Cubic CsLi3Br4 from first principles

This crystal was derived from LiBr (Fm-3m) by replacing 25% of the Li by Cs in an ordered pattern.

The geometry is from PBEsol (VASP, 520 eV cutoff) under symmetry constraints. Single-point runs followed with the hybrid HSE06@PBE (GPAW) and r2SCAN (VASP). Values from LDA (GPAW) follow a separate relaxation.

Computing times, on virtual CPUs of a shared Intel Xeon server
Method | k-points | One run
PBEsol (VASP) | 5×5×5 | not given
LDA (GPAW) | 5×5×5 | 35 s on 1 CPU
r2SCAN (VASP) | 5×5×5 | not given
HSE06@PBE (GPAW) | 3×3×3 | 38 s on 2 CPUs
One run is the wall time to compute the 8-atom cell from scratch, at fixed geometry with those k-points, plus any analysis of its bands, orbitals and charges, which differs between methods.

A machine-learned potential finds that this structure, once disturbed, distorts and gains at least 274 meV per atom. The formation energy's elemental references include the Br2 molecule.

The crystal is cubic (Pm-3m). Its primitive cell in extended XYZ format, in Å:
8
Lattice="0 -6.2872 0 -6.2872 0 0 0 0 -6.2872" pbc="T T T"
Cs 0 0 0
Li -3.144 0 -3.144
Li 0 -3.144 -3.144
Li -3.144 -3.144 0
Br -3.144 -3.144 -3.144
Br 0 -3.144 0
Br -3.144 0 0
Br 0 0 -3.144

Cs has 6 Br at 3.14 Å; Li has 6 Br at 3.14 Å.

Property | Method and value
Band gap (eV) | PBEsol gives 2.95, HSE06@PBE gives 4.03, r2SCAN gives 3.73, LDA gives 2.77
Formation energy (eV/atom) | PBEsol gives −1.431
Volume per atom (Å³) | PBEsol gives 31.07, LDA gives 29.64
Bulk modulus (GPa) | PBEsol gives 19, LDA gives 22
Harmonic-mean electron mass (m_e) | PBEsol gives 0.386, r2SCAN gives 0.405, LDA gives 0.372
Mean electronic permittivity | PBEsol gives 3.05
Shear modulus (GPa) | PBEsol gives 9, LDA gives 10

In PBEsol the gap is direct in this ordered cell; the valence edge is mainly Br p.

At 0 K, PBEsol finds it unstable, with imaginary vibration at the zone centre (down to 142i cm⁻¹).